Relaxed structures: W4S5Se3

A uniaxial stress strained W4S5Se3 along [001]. Positive strain is tensile. Indices refer to the conventional cell of the ordered crystal (Cm). On the hexagonal axes of the simpler crystal in which S and Se aren't told apart, [001] is of the type <10-10>. The atoms and the rest of the lattice relaxed, so that the only stress is the imposed one.

W4S5Se3 (Cm), relaxed in PBE+D3(BJ) (VASP):
{"group": "Cm", "cell": {"a": 25.413, "b": 3.199, "c": 5.539, "beta": 102.58}, "sites": [["S", "2a", 0.189, 0, 0.5221], ["S", "2a", 0.3117, 0.5, 0.4792], ["S", "2a", 0.3118, 0, 0.978], ["S", "2a", 0.4374, 0, 0.1043], ["S", "2a", 0.4375, 0.5, 0.6042], ["Se", "2a", 0.0566, 0, 0.3893], ["Se", "2a", 0.0577, 0.5, 0.8914], ["Se", "2a", 0.1958, 0.5, 0.029], ["W", "2a", 0.1266, 0, 0.7904], ["W", "2a", 0.1266, 0.5, 0.2959], ["W", "2a", 0.3746, 0.5, 0.2082], ["W", "2a", 0.3747, 0, 0.708]]}

W4S5Se3 (Cm), -1% uniaxial strain along [001], relaxed in PBE+D3(BJ) (VASP):
{"group": "Cm", "cell": {"a": 25.434, "b": 3.206, "c": 5.484, "beta": 102.44}, "sites": [["S", "2a", 0.1891, 0, 0.521], ["S", "2a", 0.3116, 0.5, 0.4802], ["S", "2a", 0.3117, 0, 0.979], ["S", "2a", 0.4375, 0, 0.1054], ["S", "2a", 0.4376, 0.5, 0.6053], ["Se", "2a", 0.0565, 0, 0.3882], ["Se", "2a", 0.0576, 0.5, 0.8902], ["Se", "2a", 0.1959, 0.5, 0.028], ["W", "2a", 0.1266, 0, 0.7904], ["W", "2a", 0.1266, 0.5, 0.2954], ["W", "2a", 0.3746, 0.5, 0.2085], ["W", "2a", 0.3747, 0, 0.7083]]}

W4S5Se3 (Cm), -0.5% uniaxial strain along [001], relaxed in PBE+D3(BJ) (VASP):
{"group": "Cm", "cell": {"a": 25.424, "b": 3.203, "c": 5.511, "beta": 102.51}, "sites": [["S", "2a", 0.1891, 0, 0.5216], ["S", "2a", 0.3116, 0.5, 0.4797], ["S", "2a", 0.3118, 0, 0.9785], ["S", "2a", 0.4375, 0, 0.1048], ["S", "2a", 0.4376, 0.5, 0.6048], ["Se", "2a", 0.0566, 0, 0.3888], ["Se", "2a", 0.0576, 0.5, 0.8908], ["Se", "2a", 0.1958, 0.5, 0.0285], ["W", "2a", 0.1266, 0, 0.7904], ["W", "2a", 0.1266, 0.5, 0.2957], ["W", "2a", 0.3746, 0.5, 0.2084], ["W", "2a", 0.3747, 0, 0.7081]]}

W4S5Se3 (Cm), +0.5% uniaxial strain along [001], relaxed in PBE+D3(BJ) (VASP):
{"group": "Cm", "cell": {"a": 25.401, "b": 3.196, "c": 5.567, "beta": 102.65}, "sites": [["S", "2a", 0.189, 0, 0.5225], ["S", "2a", 0.3117, 0.5, 0.4788], ["S", "2a", 0.3118, 0, 0.9776], ["S", "2a", 0.4374, 0, 0.1038], ["S", "2a", 0.4375, 0.5, 0.6037], ["Se", "2a", 0.0566, 0, 0.3898], ["Se", "2a", 0.0578, 0.5, 0.892], ["Se", "2a", 0.1957, 0.5, 0.0295], ["W", "2a", 0.1266, 0, 0.7903], ["W", "2a", 0.1266, 0.5, 0.2961], ["W", "2a", 0.3746, 0.5, 0.2081], ["W", "2a", 0.3747, 0, 0.7078]]}

W4S5Se3 (Cm), +1% uniaxial strain along [001], relaxed in PBE+D3(BJ) (VASP):
{"group": "Cm", "cell": {"a": 25.389, "b": 3.194, "c": 5.594, "beta": 102.72}, "sites": [["S", "2a", 0.189, 0, 0.523], ["S", "2a", 0.3118, 0.5, 0.4784], ["S", "2a", 0.3119, 0, 0.9772], ["S", "2a", 0.4373, 0, 0.1032], ["S", "2a", 0.4374, 0.5, 0.6032], ["Se", "2a", 0.0567, 0, 0.3903], ["Se", "2a", 0.0579, 0.5, 0.8925], ["Se", "2a", 0.1956, 0.5, 0.0299], ["W", "2a", 0.1266, 0, 0.7903], ["W", "2a", 0.1266, 0.5, 0.2963], ["W", "2a", 0.3746, 0.5, 0.2079], ["W", "2a", 0.3747, 0, 0.7077]]}

W4S5Se3 (Cm), +1% uniaxial strain along [001], other dimensions held, relaxed in PBE+D3(BJ) (VASP):
{"group": "Cm", "cell": {"a": 25.426, "b": 3.199, "c": 5.594, "beta": 102.7}, "sites": [["S", "2a", 0.1888, 0, 0.5227], ["S", "2a", 0.3119, 0.5, 0.4786], ["S", "2a", 0.312, 0, 0.9775], ["S", "2a", 0.4372, 0, 0.1033], ["S", "2a", 0.4373, 0.5, 0.6033], ["Se", "2a", 0.0568, 0, 0.3903], ["Se", "2a", 0.058, 0.5, 0.8925], ["Se", "2a", 0.1955, 0.5, 0.0296], ["W", "2a", 0.1266, 0, 0.7902], ["W", "2a", 0.1266, 0.5, 0.2962], ["W", "2a", 0.3746, 0.5, 0.208], ["W", "2a", 0.3747, 0, 0.7078]]}
